Relaxed structures: In5AlN6

In In5AlN6, one N atom in 18 (site 1 of 6) was replaced by C or Se. All runs used one cell of 36 atoms, in which the atoms and the lattice relaxed.

C substituting for N (site 1 of 6) in In5AlN6 (P3m1), 1 in 18, spin-polarized, relaxed in PBEsol:
{"group": "P31m", "cell": {"a": 5.992, "c": 16.999}, "sites": [["Al", "3c", 0, 0.3328, 0.3311], ["C", "1a", 0, 0, 0.7079], ["In", "1a", 0, 0, 0.1768], ["In", "1a", 0, 0, 0.4901], ["In", "1a", 0, 0, 0.8344], ["In", "2b", "1/3", "2/3", 0.1776], ["In", "2b", "1/3", "2/3", 0.4884], ["In", "2b", "1/3", "2/3", 0.8337], ["In", "3c", 0, 0.3323, 0.6605], ["In", "3c", 0, 0.3343, 0.0062], ["N", "1a", 0, 0, 0.05], ["N", "1a", 0, 0, 0.3611], ["N", "2b", "1/3", "2/3", 0.051], ["N", "2b", "1/3", "2/3", 0.36], ["N", "2b", "1/3", "2/3", 0.7061], ["N", "3c", 0, 0.3327, 0.2211], ["N", "3c", 0, 0.3354, 0.8798], ["N", "3c", 0, 0.3356, 0.5334]]}

Se substituting for N (site 1 of 6) in In5AlN6 (P3m1), 1 in 18, relaxed in PBEsol:
{"group": "P31m", "cell": {"a": 6.067, "c": 17.198}, "sites": [["Al", "3c", 0, 0.3297, 0.3285], ["In", "1a", 0, 0, 0.1744], ["In", "1a", 0, 0, 0.489], ["In", "1a", 0, 0, 0.8641], ["In", "2b", "1/3", "2/3", 0.1801], ["In", "2b", "1/3", "2/3", 0.4816], ["In", "2b", "1/3", "2/3", 0.8364], ["In", "3c", 0, 0.3419, 0.0113], ["In", "3c", 0, 0.3871, 0.6515], ["N", "1a", 0, 0, 0.047], ["N", "1a", 0, 0, 0.3605], ["N", "2b", "1/3", "2/3", 0.0546], ["N", "2b", "1/3", "2/3", 0.3558], ["N", "2b", "1/3", "2/3", 0.7079], ["N", "3c", 0, 0.3295, 0.2198], ["N", "3c", 0, 0.3392, 0.5285], ["N", "3c", 0, 0.3448, 0.8839], ["Se", "1a", 0, 0, 0.7116]]}
